Relaxed structures: BaNi3Ge2

One point defect at a time was put into BaNi3Ge2: Ni vacancy (12-fold site); Ge-on-Ni antisite (12-fold site). The perfect cell has 36 atoms. Its lattice was held, and the atoms relaxed.

BaNi3Ge2 (P63/mmc), relaxed in r2SCAN:
{"group": "P6_3/mmc", "cell": {"a": 4.035, "c": 15.083}, "sites": [["Ba", "2b", 0, 0, 0.25], ["Ge", "4f", "1/3", "2/3", 0.0915], ["Ni", "2a", 0, 0, 0], ["Ni", "4f", "1/3", "2/3", 0.564]]}

BaNi3Ge2 (P63/mmc), relaxed in PBEsol:
{"group": "P6_3/mmc", "cell": {"a": 4.016, "c": 14.848}, "sites": [["Ba", "2b", 0, 0, 0.25], ["Ge", "4f", "1/3", "2/3", 0.093], ["Ni", "2a", 0, 0, 0], ["Ni", "4f", "1/3", "2/3", 0.5647]]}

BaNi3Ge2 (P63/mmc), relaxed in r2SCAN+rVV10:
{"group": "P6_3/mmc", "cell": {"a": 4.019, "c": 15.003}, "sites": [["Ba", "2b", 0, 0, 0.25], ["Ge", "4f", "1/3", "2/3", 0.5919], ["Ni", "2a", 0, 0, 0], ["Ni", "4f", "1/3", "2/3", 0.0642]]}

A neutral Ni vacancy (12-fold site) in BaNi3Ge2 (P63/mmc), 36-atom cell, relaxed in r2SCAN:
{"group": "P-31m", "cell": {"a": 6.988, "c": 15.083}, "sites": [["Ba", "2e", 0, 0, 0.2455], ["Ba", "4h", "1/3", "2/3", 0.2534], ["Ge", "6k", 0, 0.3299, 0.5916], ["Ge", "6k", 0, 0.3626, 0.9087], ["Ni", "1b", 0, 0, 0.5], ["Ni", "2c", "1/3", "2/3", 0], ["Ni", "2d", "1/3", "2/3", 0.5], ["Ni", "6k", 0, 0.3057, 0.0607], ["Ni", "6k", 0, 0.3352, 0.4362]]}

A neutral Ni vacancy (12-fold site) in BaNi3Ge2 (P63/mmc), 36-atom cell, relaxed in PBEsol:
{"group": "P-31m", "cell": {"a": 6.955, "c": 14.848}, "sites": [["Ba", "2e", 0, 0, 0.2448], ["Ba", "4h", "1/3", "2/3", 0.2537], ["Ge", "6k", 0, 0.3289, 0.593], ["Ge", "6k", 0, 0.3715, 0.9085], ["Ni", "1b", 0, 0, 0.5], ["Ni", "2c", "1/3", "2/3", 0], ["Ni", "2d", "1/3", "2/3", 0.5], ["Ni", "6k", 0, 0.2939, 0.0612], ["Ni", "6k", 0, 0.3361, 0.4353]]}

A neutral Ni vacancy (12-fold site) in BaNi3Ge2 (P63/mmc), 36-atom cell, relaxed in r2SCAN+rVV10:
{"group": "P-31m", "cell": {"a": 6.961, "c": 15.003}, "sites": [["Ba", "2e", 0, 0, 0.2452], ["Ba", "4h", "1/3", "2/3", 0.2535], ["Ge", "6k", 0, 0.3296, 0.592], ["Ge", "6k", 0, 0.3648, 0.9086], ["Ni", "1b", 0, 0, 0.5], ["Ni", "2c", "1/3", "2/3", 0], ["Ni", "2d", "1/3", "2/3", 0.5], ["Ni", "6k", 0, 0.3028, 0.0609], ["Ni", "6k", 0, 0.3355, 0.436]]}

A neutral Ge-on-Ni antisite (12-fold site) in BaNi3Ge2 (P63/mmc), 36-atom cell, relaxed in r2SCAN:
{"group": "P-31m", "cell": {"a": 6.988, "c": 15.083}, "sites": [["Ba", "2e", 0, 0, 0.2486], ["Ba", "4h", "1/3", "2/3", 0.2527], ["Ge", "1a", 0, 0, 0], ["Ge", "6k", 0, 0.3314, 0.5915], ["Ge", "6k", 0, 0.3565, 0.9049], ["Ni", "1b", 0, 0, 0.5], ["Ni", "2c", "1/3", "2/3", 0], ["Ni", "2d", "1/3", "2/3", 0.5], ["Ni", "6k", 0, 0.3149, 0.062], ["Ni", "6k", 0, 0.3344, 0.4363]]}

A neutral Ge-on-Ni antisite (12-fold site) in BaNi3Ge2 (P63/mmc), 36-atom cell, relaxed in PBEsol:
{"group": "P-31m", "cell": {"a": 6.955, "c": 14.848}, "sites": [["Ba", "2e", 0, 0, 0.2484], ["Ba", "4h", "1/3", "2/3", 0.2529], ["Ge", "1a", 0, 0, 0], ["Ge", "6k", 0, 0.3309, 0.5931], ["Ge", "6k", 0, 0.3573, 0.9034], ["Ni", "1b", 0, 0, 0.5], ["Ni", "2c", "1/3", "2/3", 0], ["Ni", "2d", "1/3", "2/3", 0.5], ["Ni", "6k", 0, 0.3144, 0.0628], ["Ni", "6k", 0, 0.3348, 0.4356]]}

A neutral Ge-on-Ni antisite (12-fold site) in BaNi3Ge2 (P63/mmc), 36-atom cell, relaxed in r2SCAN+rVV10:
{"group": "P-31m", "cell": {"a": 6.961, "c": 15.003}, "sites": [["Ba", "2e", 0, 0, 0.2485], ["Ba", "4h", "1/3", "2/3", 0.2527], ["Ge", "1a", 0, 0, 0], ["Ge", "6k", 0, 0.3313, 0.5919], ["Ge", "6k", 0, 0.3561, 0.9044], ["Ni", "1b", 0, 0, 0.5], ["Ni", "2c", "1/3", "2/3", 0], ["Ni", "2d", "1/3", "2/3", 0.5], ["Ni", "6k", 0, 0.3153, 0.062], ["Ni", "6k", 0, 0.3345, 0.4361]]}
